Computed properties of Mg5ZnSe6 (R3)

Mg5ZnSe6 was modelled from Mg5ZnO6 (R3; itself made from MgO by substitution) by replacing O by Se.

How was it computed?
Our DFT code relaxed the cell in PBE, with our DFT code's soft PAW datasets, plane waves to 420 eV, Gaussian smearing of 0.02 eV. That geometry also served for the hybrid HSE06@PBE (GPAW). A copy was also relaxed with the machine-learned potential SevenNet-l3i5 and r2SCAN+D4 (our DFT code).

Computing times, on virtual CPUs of a shared Intel Xeon (Granite Rapids) server
Method | k-points | One run
PBE (our DFT code) | 4×4×4 | 1.8 min on 1 CPU
r2SCAN+D4 (our DFT code) | 4×4×4 | 85 s on 1 CPU
HSE06@PBE (GPAW) | 2×2×2 | not given
SevenNet-l3i5 | n/a | under 1 s on 1 CPU
One run is the wall time to compute the 12-atom cell from scratch, at fixed geometry with those k-points, plus any analysis of its bands, orbitals and charges, which differs between methods.

Where are the atoms?
The crystal is trigonal, R3 (No. 146, hexagonal axes), with a = 7.313 Å, c = 20.495 Å. Its sites are Se 9b (0.6641, 0.0092, 0.2020), 3a (0, 0, 0.7057), 3a (0, 0, 0.0382), 3a (0, 0, 0.3675); Mg 9b (0.6642, 0.0013, 0.3290), 3a (0, 0, 0.1643), 3a (0, 0, 0.4940); Zn 3a (0, 0, 0.8280). Mg has 4 Se at 2.57 to 2.61 Å; Zn has 4 Se at 2.50 to 2.51 Å.

What does the calculation predict?
Property | PBE | HSE06@PBE | SevenNet-l3i5 | r2SCAN+D4
Band gap (eV) | 2.27 | 3.19 | n/a | 3.08
Formation energy (eV/atom) | −1.161 | n/a | −1.153 | n/a
Volume per atom (Å³) | 26.37 | n/a | 26.50 | 25.43
Bulk modulus (GPa) | 46 | n/a | 46 | n/a
Harmonic-mean electron mass (m_e) | 0.181 | n/a | n/a | 0.210
Harmonic-mean hole mass (m_e) | 0.50 | n/a | n/a | 0.56

In PBE the gap is direct; the valence edge is mainly Se p; the conduction edge is mainly Mg s and Se s.

What is known of its stability?
At 0 K, PBE finds no imaginary vibration at the zone centre.